Computed properties of CdZn2Te3 (Cm)

The starting structure is that of ZnTe (P6_3mc), with 1/3 of the Zn replaced by Cd in one ordered arrangement.

The geometry is from PBE (VASP, 450 eV cutoff) under symmetry constraints. Single-point runs followed with the hybrid HSE06@PBE (GPAW). Values from the machine-learned potential PET-OMat-S follow a separate relaxation.

Computing times, on virtual CPUs of a shared server
Method | k-points | One run
PBE (VASP) | 5×5×2 | not given
HSE06@PBE (GPAW) | 3×3×1 | 1.9 min on 4 CPUs
PET-OMat-S | n/a | under 1 s on 1 CPU
One run is the wall time to compute the 12-atom cell from scratch, at fixed geometry with those k-points, plus any analysis of its bands, orbitals and charges, which differs between methods.

Spin-orbit coupling is left out of the properties listed below, though the crystal holds Te.

Property | Method and value
Band gap (eV) | PBE gives 0.76, HSE06@PBE gives 1.55
Formation energy (eV/atom) | PBE gives −0.442, PET-OMat-S gives −0.457
Volume per atom (Å³) | PBE gives 31.70, PET-OMat-S gives 31.74
Bulk modulus (GPa) | PET-OMat-S gives 39
Harmonic-mean electron mass (m_e) | PBE gives 0.071

In PBE the gap is direct; the valence edge is mainly Te p; the conduction edge is mainly Zn s and Te s.

A sample of this composition has been made, with a cell that fits F-43m (Kosyak et al., 2016).

At 0 K, PET-OMat-S finds no imaginary vibration in a supercell of 24 atoms. In PBE another ordering, of space group Cm, lies 6 meV/atom lower.

The crystal is monoclinic (Cm). Its primitive cell in POSCAR format:
CdZn2Te3
1.0
0 -4.4622 0
-8.3035 2.2311 0.0023
2.9266 0 -10.2687
Zn Cd Te
4 2 6
Direct
0.39 0.7799 0.2736
0.0527 0.1053 0.6163
0.4449 0.8899 0.8906
0.7245 0.4489 0.9421
0.1078 0.2156 0.2207
0.7778 0.5556 0.5593
0.9816 0.9633 0.3543
0.2694 0.5389 0.3951
0.6469 0.2937 0.684
0.9356 0.8711 0.7473
0.3211 0.6422 0.0117
0.5978 0.1956 0.055